Relaxed structures: ZrTaSnSe6

In ZrTaSnSe6, every Zr atom was replaced by Nb or Mo. Each began in the structure of ZrTaSnSe6, and the atoms and the lattice relaxed within its symmetry.

ZrTaSnSe6 (P3m1), relaxed in r2SCAN+rVV10 (our DFT code):
{"group": "P3m1", "cell": {"a": 3.704, "c": 18.651}, "sites": [["Se", "1b", "1/3", "2/3", 0.0846], ["Se", "1b", "1/3", "2/3", 0.4221], ["Se", "1b", "1/3", "2/3", 0.7487], ["Se", "1c", "2/3", "1/3", 0.2497], ["Se", "1c", "2/3", "1/3", 0.5835], ["Se", "1c", "2/3", "1/3", 0.9113], ["Sn", "1a", 0, 0, 0.9981], ["Ta", "1a", 0, 0, 0.6661], ["Zr", "1a", 0, 0, 0.3358]]}

ZrTaSnSe6 (P3m1), relaxed in LDA (GPAW):
{"group": "P3m1", "cell": {"a": 3.629, "c": 17.932}, "sites": [["Se", "1b", "1/3", "2/3", 0.089], ["Se", "1b", "1/3", "2/3", 0.4259], ["Se", "1b", "1/3", "2/3", 0.7526], ["Se", "1c", "2/3", "1/3", 0.2459], ["Se", "1c", "2/3", "1/3", 0.5795], ["Se", "1c", "2/3", "1/3", 0.9071], ["Sn", "1a", 0, 0, 0.9983], ["Ta", "1a", 0, 0, 0.666], ["Zr", "1a", 0, 0, 0.3357]]}

ZrTaSnSe6 (P3m1), relaxed in SCAN+rVV10 (VASP):
{"group": "P3m1", "cell": {"a": 3.701, "c": 18.722}, "sites": [["Se", "1b", "1/3", "2/3", 0.0839], ["Se", "1b", "1/3", "2/3", 0.4211], ["Se", "1b", "1/3", "2/3", 0.7495], ["Se", "1c", "2/3", "1/3", 0.2491], ["Se", "1c", "2/3", "1/3", 0.5855], ["Se", "1c", "2/3", "1/3", 0.9109], ["Sn", "1a", 0, 0, 0.9975], ["Ta", "1a", 0, 0, 0.6676], ["Zr", "1a", 0, 0, 0.335]]}

ZrTaSnSe6 (P3m1), relaxed in optB88-vdW (CP2K):
{"group": "P3m1", "cell": {"a": 3.755, "c": 18.8}, "sites": [["Se", "1b", "1/3", "2/3", 0.0863], ["Se", "1b", "1/3", "2/3", 0.422], ["Se", "1b", "1/3", "2/3", 0.7486], ["Se", "1c", "2/3", "1/3", 0.2498], ["Se", "1c", "2/3", "1/3", 0.5836], ["Se", "1c", "2/3", "1/3", 0.9098], ["Sn", "1a", 0, 0, 0.9982], ["Ta", "1a", 0, 0, 0.666], ["Zr", "1a", 0, 0, 0.3358]]}

NbTaSnSe6 (P3m1), relaxed in rVV10 (our DFT code):
{"group": "P3m1", "cell": {"a": 3.672, "c": 18.667}, "sites": [["Nb", "1a", 0, 0, 0.3345], ["Se", "1b", "1/3", "2/3", 0.0913], ["Se", "1b", "1/3", "2/3", 0.4212], ["Se", "1b", "1/3", "2/3", 0.7508], ["Se", "1c", "2/3", "1/3", 0.248], ["Se", "1c", "2/3", "1/3", 0.5788], ["Se", "1c", "2/3", "1/3", 0.9099], ["Sn", "1a", 0, 0, 0.0007], ["Ta", "1a", 0, 0, 0.6648]]}

NbTaSnSe6 (P3m1), relaxed in LDA (GPAW):
{"group": "P3m1", "cell": {"a": 3.543, "c": 17.993}, "sites": [["Nb", "1a", 0, 0, 0.3344], ["Se", "1b", "1/3", "2/3", 0.0934], ["Se", "1b", "1/3", "2/3", 0.4232], ["Se", "1b", "1/3", "2/3", 0.7528], ["Se", "1c", "2/3", "1/3", 0.2458], ["Se", "1c", "2/3", "1/3", 0.5762], ["Se", "1c", "2/3", "1/3", 0.9086], ["Sn", "1a", 0, 0, 0.001], ["Ta", "1a", 0, 0, 0.6645]]}

MoTaSnSe6 (P3m1), unstable to distortion according to a learned potential, relaxed in r2SCAN+rVV10 (our DFT code):
{"group": "P3m1", "cell": {"a": 3.576, "c": 18.642}, "sites": [["Mo", "1a", 0, 0, 0.3353], ["Se", "1b", "1/3", "2/3", 0.0909], ["Se", "1b", "1/3", "2/3", 0.4184], ["Se", "1b", "1/3", "2/3", 0.7483], ["Se", "1c", "2/3", "1/3", 0.2524], ["Se", "1c", "2/3", "1/3", 0.5771], ["Se", "1c", "2/3", "1/3", 0.913], ["Sn", "1a", 0, 0, 0.0019], ["Ta", "1a", 0, 0, 0.6627]]}

MoTaSnSe6 (P3m1), unstable to distortion according to a learned potential, relaxed in rVV10 (our DFT code):
{"group": "P3m1", "cell": {"a": 3.64, "c": 18.577}, "sites": [["Mo", "1a", 0, 0, 0.3348], ["Se", "1b", "1/3", "2/3", 0.0939], ["Se", "1b", "1/3", "2/3", 0.4194], ["Se", "1b", "1/3", "2/3", 0.7502], ["Se", "1c", "2/3", "1/3", 0.2503], ["Se", "1c", "2/3", "1/3", 0.5758], ["Se", "1c", "2/3", "1/3", 0.9104], ["Sn", "1a", 0, 0, 0.0021], ["Ta", "1a", 0, 0, 0.6631]]}

MoTaSnSe6 (P3m1), unstable to distortion according to a learned potential, relaxed in LDA (GPAW):
{"group": "P3m1", "cell": {"a": 3.511, "c": 17.879}, "sites": [["Mo", "1a", 0, 0, 0.335], ["Se", "1b", "1/3", "2/3", 0.0964], ["Se", "1b", "1/3", "2/3", 0.4217], ["Se", "1b", "1/3", "2/3", 0.7521], ["Se", "1c", "2/3", "1/3", 0.2483], ["Se", "1c", "2/3", "1/3", 0.5727], ["Se", "1c", "2/3", "1/3", 0.909], ["Sn", "1a", 0, 0, 0.0025], ["Ta", "1a", 0, 0, 0.6624]]}

MoTaSnSe6 (P3m1), unstable to distortion according to a learned potential, relaxed in SCAN+rVV10 (VASP):
{"group": "P3m1", "cell": {"a": 3.567, "c": 18.762}, "sites": [["Mo", "1a", 0, 0, 0.3352], ["Se", "1b", "1/3", "2/3", 0.0907], ["Se", "1b", "1/3", "2/3", 0.4179], ["Se", "1b", "1/3", "2/3", 0.7478], ["Se", "1c", "2/3", "1/3", 0.2524], ["Se", "1c", "2/3", "1/3", 0.5779], ["Se", "1c", "2/3", "1/3", 0.9132], ["Sn", "1a", 0, 0, 0.002], ["Ta", "1a", 0, 0, 0.6628]]}

MoTaSnSe6 (P3m1), unstable to distortion according to a learned potential, relaxed in optB88-vdW (CP2K):
{"group": "P3m1", "cell": {"a": 3.636, "c": 18.806}, "sites": [["Mo", "1a", 0, 0, 0.3349], ["Se", "1b", "1/3", "2/3", 0.0921], ["Se", "1b", "1/3", "2/3", 0.4182], ["Se", "1b", "1/3", "2/3", 0.7483], ["Se", "1c", "2/3", "1/3", 0.2517], ["Se", "1c", "2/3", "1/3", 0.5779], ["Se", "1c", "2/3", "1/3", 0.9118], ["Sn", "1a", 0, 0, 0.0019], ["Ta", "1a", 0, 0, 0.6632]]}
